ZrTaV2GeSi (Pm)

ZrTaV2GeSi was derived from Ta2V2GeSi (P4mm) by making a 2 + 2 superlattice of Ta and Zr (100) planes.

Method
We optimised the atoms and lattice with plane-wave r2SCAN in VASP, keeping the symmetry. For comparison we relaxed it with PBEsol (VASP) and the machine-learned potential SevenNet-0.

Computing times, on virtual CPUs of a shared Intel Xeon server
Method | k-points | One run
r2SCAN (VASP) | 10×5×5 | not given
r2SCAN (GPAW) | 10×5×5 | 9.9 min on 8 CPUs
PBEsol (VASP) | 10×5×5 | not given
mBEEF (VASP) | 10×5×5 | not given
SevenNet-0 | n/a | under 1 s on 1 CPU
One run is the wall time to compute the 12-atom cell from scratch, at fixed geometry with those k-points, plus any analysis of its bands, orbitals and charges, which differs between methods.

The density of states is a broadened average over interpolated bands, and can be 20% or more from the value at the Fermi level itself.

Structure
Monoclinic, Pm (No. 6), with a = 7.154 Å, b = 3.619 Å, c = 7.255 Å, β = 90.1°
Si 1b (0.109, 1/2, 0.743), 1b (0.102, 1/2, 0.257)
V 1a (0.356, 0, 0.746), 1a (0.351, 0, 0.253), 1b (0.351, 1/2, 0.004), 1b (0.355, 1/2, 0.497)
Ge 1a (0.607, 0, 0.007), 1a (0.614, 0, 0.493)
Zr 1a (0.997, 0, 0.002), 1b (0.724, 1/2, 0.748)
Ta 1a (0.999, 0, 0.497), 1b (0.725, 1/2, 0.253)

Stability
At 0 K, SevenNet-0 finds no imaginary vibration in a supercell of 24 atoms.

Properties
Formation energy (eV/atom): r2SCAN gives −0.663, PBEsol gives −0.652, SevenNet-0 gives −0.626
Volume per atom (Å³): r2SCAN gives 15.65, PBEsol gives 15.35, SevenNet-0 gives 15.90
Bulk modulus (GPa): SevenNet-0 gives 171
Density of states within 0.4 eV of E_F (states/eV per atom): r2SCAN gives 0.45, PBEsol gives 0.50

It has no band gap in r2SCAN, and the states at the Fermi level are mainly V d and Ta d.